Relaxed structures: Ga4P2AsSb

A uniaxial stress strained Ga4P2AsSb along [1-100]. Positive strain is tensile. The atoms and the rest of the lattice relaxed, so that the only stress is the imposed one.

Ga4P2AsSb (P3m1), relaxed in SG4 (VASP):
{"group": "P3m1", "cell": {"a": 3.981, "c": 13.148}, "sites": [["As", "1b", "1/3", "2/3", 0.687], ["Ga", "1b", "1/3", "2/3", 0.5001], ["Ga", "1b", "1/3", "2/3", 0.9837], ["Ga", "1c", "2/3", "1/3", 0.2675], ["Ga", "1c", "2/3", "1/3", 0.7499], ["P", "1c", "2/3", "1/3", 0.4456], ["P", "1c", "2/3", "1/3", 0.9298], ["Sb", "1b", "1/3", "2/3", 0.1845]]}

Ga4P2AsSb (P3m1), relaxed in CAM-B3LYP (our DFT code):
{"group": "P3m1", "cell": {"a": 4.003, "c": 13.245}, "sites": [["As", "1b", "1/3", "2/3", 0.6867], ["Ga", "1b", "1/3", "2/3", 0.5004], ["Ga", "1b", "1/3", "2/3", 0.9863], ["Ga", "1c", "2/3", "1/3", 0.2651], ["Ga", "1c", "2/3", "1/3", 0.7498], ["P", "1c", "2/3", "1/3", 0.4439], ["P", "1c", "2/3", "1/3", 0.9298], ["Sb", "1b", "1/3", "2/3", 0.186]]}

Ga4P2AsSb (P3m1), relaxed in optB88-vdW (SIESTA):
{"group": "P3m1", "cell": {"a": 4.079, "c": 13.487}, "sites": [["As", "1b", "1/3", "2/3", 0.6869], ["Ga", "1b", "1/3", "2/3", 0.5006], ["Ga", "1b", "1/3", "2/3", 0.9849], ["Ga", "1c", "2/3", "1/3", 0.2663], ["Ga", "1c", "2/3", "1/3", 0.7498], ["P", "1c", "2/3", "1/3", 0.4447], ["P", "1c", "2/3", "1/3", 0.9297], ["Sb", "1b", "1/3", "2/3", 0.1851]]}

Ga4P2AsSb (P3m1), -2% uniaxial strain along [1-100], relaxed in r2SCAN (our DFT code):
{"group": "Cm", "cell": {"a": 6.788, "b": 4.027, "c": 13.255, "beta": 90.01}, "sites": [["As", "2a", 0.3296, 0, 0.3136], ["Ga", "2a", 0.1658, 0.5, 0.2499], ["Ga", "2a", 0.168, 0.5, 0.7332], ["Ga", "2a", 0.3337, 0, 0.0147], ["Ga", "2a", 0.3339, 0, 0.4994], ["P", "2a", 0.1692, 0.5, 0.0706], ["P", "2a", 0.1696, 0.5, 0.5556], ["Sb", "2a", 0.3302, 0, 0.8151]]}

Ga4P2AsSb (P3m1), -2% uniaxial strain along [1-100], relaxed in PBEsol (our DFT code):
{"group": "Cm", "cell": {"a": 6.773, "b": 4.021, "c": 13.21, "beta": 90.01}, "sites": [["As", "2a", 0.3291, 0, 0.3134], ["Ga", "2a", 0.1656, 0.5, 0.25], ["Ga", "2a", 0.1679, 0.5, 0.7326], ["Ga", "2a", 0.334, 0, 0.0156], ["Ga", "2a", 0.3341, 0, 0.4995], ["P", "2a", 0.1699, 0.5, 0.0704], ["P", "2a", 0.1702, 0.5, 0.5549], ["Sb", "2a", 0.3292, 0, 0.8157]]}

Ga4P2AsSb (P3m1), -2% uniaxial strain along [1-100], relaxed in SG4 (VASP):
{"group": "Cm", "cell": {"a": 6.758, "b": 4.014, "c": 13.179, "beta": 90.01}, "sites": [["As", "2a", 0.3287, 0, 0.6866], ["Ga", "2a", 0.1653, 0.5, 0.7502], ["Ga", "2a", 0.1672, 0.5, 0.2679], ["Ga", "2a", 0.3346, 0, 0.9839], ["Ga", "2a", 0.3346, 0, 0.5004], ["P", "2a", 0.1705, 0.5, 0.9296], ["P", "2a", 0.1707, 0.5, 0.4454], ["Sb", "2a", 0.3283, 0, 0.184]]}

Ga4P2AsSb (P3m1), -2% uniaxial strain along [1-100], relaxed in CAM-B3LYP (our DFT code):
{"group": "Cm", "cell": {"a": 6.796, "b": 4.023, "c": 13.273, "beta": 90.04}, "sites": [["As", "2a", 0.3306, 0, 0.6864], ["Ga", "2a", 0.1659, 0.5, 0.2655], ["Ga", "2a", 0.1665, 0.5, 0.7501], ["Ga", "2a", 0.334, 0, 0.5006], ["Ga", "2a", 0.3346, 0, 0.9867], ["P", "2a", 0.1691, 0.5, 0.4437], ["P", "2a", 0.1699, 0.5, 0.9295], ["Sb", "2a", 0.3294, 0, 0.1856]]}

Ga4P2AsSb (P3m1), -1% uniaxial strain along [1-100], relaxed in r2SCAN (our DFT code):
{"group": "Cm", "cell": {"a": 6.857, "b": 4.013, "c": 13.243, "beta": 90.04}, "sites": [["As", "2a", 0.3316, 0, 0.3134], ["Ga", "2a", 0.1662, 0.5, 0.2501], ["Ga", "2a", 0.1681, 0.5, 0.7334], ["Ga", "2a", 0.3329, 0, 0.0148], ["Ga", "2a", 0.3334, 0, 0.4995], ["P", "2a", 0.1674, 0.5, 0.0705], ["P", "2a", 0.168, 0.5, 0.5555], ["Sb", "2a", 0.3324, 0, 0.8149]]}

Ga4P2AsSb (P3m1), -1% uniaxial strain along [1-100], relaxed in PBEsol (our DFT code):
{"group": "Cm", "cell": {"a": 6.842, "b": 4.008, "c": 13.193, "beta": 90.03}, "sites": [["As", "2a", 0.3311, 0, 0.3132], ["Ga", "2a", 0.166, 0.5, 0.2501], ["Ga", "2a", 0.168, 0.5, 0.7329], ["Ga", "2a", 0.3333, 0, 0.0157], ["Ga", "2a", 0.3337, 0, 0.4996], ["P", "2a", 0.1679, 0.5, 0.0703], ["P", "2a", 0.1685, 0.5, 0.5548], ["Sb", "2a", 0.3313, 0, 0.8154]]}

Ga4P2AsSb (P3m1), -1% uniaxial strain along [1-100], relaxed in SG4 (VASP):
{"group": "Cm", "cell": {"a": 6.827, "b": 3.999, "c": 13.164, "beta": 90.03}, "sites": [["As", "2a", 0.3311, 0, 0.3132], ["Ga", "2a", 0.166, 0.5, 0.25], ["Ga", "2a", 0.1678, 0.5, 0.7323], ["Ga", "2a", 0.3334, 0, 0.0162], ["Ga", "2a", 0.3338, 0, 0.4998], ["P", "2a", 0.1681, 0.5, 0.0703], ["P", "2a", 0.1686, 0.5, 0.5545], ["Sb", "2a", 0.3311, 0, 0.8157]]}

Ga4P2AsSb (P3m1), -1% uniaxial strain along [1-100], relaxed in CAM-B3LYP (our DFT code):
{"group": "Cm", "cell": {"a": 6.865, "b": 4.013, "c": 13.256, "beta": 90.02}, "sites": [["As", "2a", 0.3319, 0, 0.6866], ["Ga", "2a", 0.1662, 0.5, 0.2652], ["Ga", "2a", 0.1665, 0.5, 0.7499], ["Ga", "2a", 0.3338, 0, 0.5005], ["Ga", "2a", 0.334, 0, 0.9865], ["P", "2a", 0.168, 0.5, 0.4438], ["P", "2a", 0.1683, 0.5, 0.9297], ["Sb", "2a", 0.3313, 0, 0.1858]]}

Ga4P2AsSb (P3m1), +1% uniaxial strain along [1-100], relaxed in r2SCAN (our DFT code):
{"group": "Cm", "cell": {"a": 6.996, "b": 3.986, "c": 13.213, "beta": 90.01}, "sites": [["As", "2a", 0.165, 0.5, 0.3131], ["Ga", "2a", 0.167, 0.5, 0.015], ["Ga", "2a", 0.167, 0.5, 0.4997], ["Ga", "2a", 0.3329, 0, 0.2503], ["Ga", "2a", 0.3339, 0, 0.7338], ["P", "2a", 0.3346, 0, 0.0703], ["P", "2a", 0.3347, 0, 0.5553], ["Sb", "2a", 0.1649, 0.5, 0.8145]]}

Ga4P2AsSb (P3m1), +1% uniaxial strain along [1-100], relaxed in PBEsol (our DFT code):
{"group": "Cm", "cell": {"a": 6.98, "b": 3.973, "c": 13.164, "beta": 90.05}, "sites": [["As", "2a", 0.1647, 0.5, 0.3129], ["Ga", "2a", 0.1664, 0.5, 0.0158], ["Ga", "2a", 0.1669, 0.5, 0.4998], ["Ga", "2a", 0.3327, 0, 0.2504], ["Ga", "2a", 0.335, 0, 0.7333], ["P", "2a", 0.3343, 0, 0.0701], ["P", "2a", 0.335, 0, 0.5547], ["Sb", "2a", 0.1651, 0.5, 0.815]]}

Ga4P2AsSb (P3m1), +1% uniaxial strain along [1-100], relaxed in SG4 (VASP):
{"group": "Cm", "cell": {"a": 6.965, "b": 3.963, "c": 13.133, "beta": 90.02}, "sites": [["As", "2a", 0.1645, 0.5, 0.3129], ["Ga", "2a", 0.1668, 0.5, 0.0164], ["Ga", "2a", 0.1671, 0.5, 0.5], ["Ga", "2a", 0.3327, 0, 0.2503], ["Ga", "2a", 0.3346, 0, 0.7327], ["P", "2a", 0.3347, 0, 0.0701], ["P", "2a", 0.3351, 0, 0.5543], ["Sb", "2a", 0.1646, 0.5, 0.8153]]}

Ga4P2AsSb (P3m1), +1% uniaxial strain along [1-100], relaxed in CAM-B3LYP (our DFT code):
{"group": "Cm", "cell": {"a": 7.004, "b": 3.994, "c": 13.226, "beta": 90.04}, "sites": [["As", "2a", 0.1654, 0.5, 0.3131], ["Ga", "2a", 0.1665, 0.5, 0.0136], ["Ga", "2a", 0.1669, 0.5, 0.4997], ["Ga", "2a", 0.3332, 0, 0.2503], ["Ga", "2a", 0.3337, 0, 0.7353], ["P", "2a", 0.3341, 0, 0.0701], ["P", "2a", 0.3344, 0, 0.5561], ["Sb", "2a", 0.1658, 0.5, 0.8137]]}

Ga4P2AsSb (P3m1), +2% uniaxial strain along [1-100], relaxed in r2SCAN (our DFT code) (doubtful: the k-mesh, or the interpolation on it, may be too coarse):
{"group": "Cm", "cell": {"a": 7.065, "b": 3.975, "c": 13.191, "beta": 90.01}, "sites": [["As", "2a", 0.1633, 0.5, 0.3128], ["Ga", "2a", 0.1674, 0.5, 0.4997], ["Ga", "2a", 0.1675, 0.5, 0.0156], ["Ga", "2a", 0.3324, 0, 0.2506], ["Ga", "2a", 0.3343, 0, 0.7338], ["P", "2a", 0.3359, 0, 0.0702], ["P", "2a", 0.336, 0, 0.555], ["Sb", "2a", 0.1632, 0.5, 0.8144]]}

Ga4P2AsSb (P3m1), +2% uniaxial strain along [1-100], relaxed in PBEsol (our DFT code):
{"group": "Cm", "cell": {"a": 7.049, "b": 3.962, "c": 13.146, "beta": 90.02}, "sites": [["As", "2a", 0.1629, 0.5, 0.3127], ["Ga", "2a", 0.1674, 0.5, 0.016], ["Ga", "2a", 0.1674, 0.5, 0.5], ["Ga", "2a", 0.3323, 0, 0.2506], ["Ga", "2a", 0.3346, 0, 0.7335], ["P", "2a", 0.336, 0, 0.0699], ["P", "2a", 0.3362, 0, 0.5545], ["Sb", "2a", 0.1631, 0.5, 0.8148]]}

Ga4P2AsSb (P3m1), +2% uniaxial strain along [1-100], relaxed in SG4 (VASP):
{"group": "Cm", "cell": {"a": 7.034, "b": 3.952, "c": 13.113, "beta": 90.0}, "sites": [["As", "2a", 0.1627, 0.5, 0.3127], ["Ga", "2a", 0.1675, 0.5, 0.5002], ["Ga", "2a", 0.1676, 0.5, 0.0165], ["Ga", "2a", 0.3322, 0, 0.2505], ["Ga", "2a", 0.3345, 0, 0.733], ["P", "2a", 0.3363, 0, 0.0699], ["P", "2a", 0.3364, 0, 0.5542], ["Sb", "2a", 0.1629, 0.5, 0.8151]]}

Ga4P2AsSb (P3m1), +2% uniaxial strain along [1-100], relaxed in CAM-B3LYP (our DFT code) (doubtful: the result may have an error that comes from the set-up or the analysis):
{"group": "Cm", "cell": {"a": 7.073, "b": 3.985, "c": 13.209, "beta": 90.01}, "sites": [["As", "2a", 0.164, 0.5, 0.687], ["Ga", "2a", 0.1674, 0.5, 0.5001], ["Ga", "2a", 0.1676, 0.5, 0.9867], ["Ga", "2a", 0.3328, 0, 0.7496], ["Ga", "2a", 0.3331, 0, 0.2641], ["P", "2a", 0.3353, 0, 0.4438], ["P", "2a", 0.3357, 0, 0.93], ["Sb", "2a", 0.1641, 0.5, 0.1867]]}

Ga4P2AsSb (P3m1), +2% uniaxial strain along [1-100], relaxed in optB88-vdW (SIESTA):
{"group": "Cm", "cell": {"a": 7.207, "b": 4.053, "c": 13.455, "beta": 90.01}, "sites": [["As", "2a", 0.1635, 0.5, 0.3129], ["Ga", "2a", 0.1672, 0.5, 0.0151], ["Ga", "2a", 0.1673, 0.5, 0.4997], ["Ga", "2a", 0.3325, 0, 0.2506], ["Ga", "2a", 0.3345, 0, 0.7341], ["P", "2a", 0.3356, 0, 0.0701], ["P", "2a", 0.3359, 0, 0.5551], ["Sb", "2a", 0.1634, 0.5, 0.8143]]}

Ga4P2AsSb (P3m1), +2% uniaxial strain along [1-100], other dimensions held, relaxed in r2SCAN (our DFT code):
{"group": "Cm", "cell": {"a": 7.065, "b": 3.999, "c": 13.229, "beta": 90.0}, "sites": [["As", "2a", 0.1641, 0.5, 0.3129], ["Ga", "2a", 0.1671, 0.5, 0.0153], ["Ga", "2a", 0.1673, 0.5, 0.4998], ["Ga", "2a", 0.3326, 0, 0.2506], ["Ga", "2a", 0.3343, 0, 0.734], ["P", "2a", 0.335, 0, 0.0702], ["P", "2a", 0.3354, 0, 0.5552], ["Sb", "2a", 0.1642, 0.5, 0.8141]]}

Ga4P2AsSb (P3m1), +2% uniaxial strain along [1-100], other dimensions held, relaxed in PBEsol (our DFT code):
{"group": "Cm", "cell": {"a": 7.049, "b": 3.99, "c": 13.18, "beta": 90.0}, "sites": [["As", "2a", 0.1639, 0.5, 0.3127], ["Ga", "2a", 0.167, 0.5, 0.0159], ["Ga", "2a", 0.1672, 0.5, 0.5], ["Ga", "2a", 0.3325, 0, 0.2506], ["Ga", "2a", 0.3347, 0, 0.7336], ["P", "2a", 0.335, 0, 0.0699], ["P", "2a", 0.3355, 0, 0.5546], ["Sb", "2a", 0.1642, 0.5, 0.8146]]}

Ga4P2AsSb (P3m1), +2% uniaxial strain along [1-100], other dimensions held, relaxed in SG4 (VASP):
{"group": "Cm", "cell": {"a": 7.034, "b": 3.982, "c": 13.148, "beta": 90.0}, "sites": [["As", "2a", 0.1638, 0.5, 0.3127], ["Ga", "2a", 0.167, 0.5, 0.0165], ["Ga", "2a", 0.1672, 0.5, 0.5002], ["Ga", "2a", 0.3325, 0, 0.2505], ["Ga", "2a", 0.3347, 0, 0.7331], ["P", "2a", 0.3352, 0, 0.0699], ["P", "2a", 0.3356, 0, 0.5543], ["Sb", "2a", 0.1641, 0.5, 0.8149]]}

Ga4P2AsSb (P3m1), +2% uniaxial strain along [1-100], other dimensions held, relaxed in CAM-B3LYP (our DFT code) (doubtful: the result may have an error that comes from the set-up or the analysis):
{"group": "Cm", "cell": {"a": 7.073, "b": 4.004, "c": 13.239, "beta": 90.0}, "sites": [["As", "2a", 0.1645, 0.5, 0.313], ["Ga", "2a", 0.1673, 0.5, 0.4999], ["Ga", "2a", 0.1675, 0.5, 0.0133], ["Ga", "2a", 0.3329, 0, 0.2505], ["Ga", "2a", 0.333, 0, 0.7359], ["P", "2a", 0.3349, 0, 0.5563], ["P", "2a", 0.3353, 0, 0.07], ["Sb", "2a", 0.1645, 0.5, 0.8132]]}
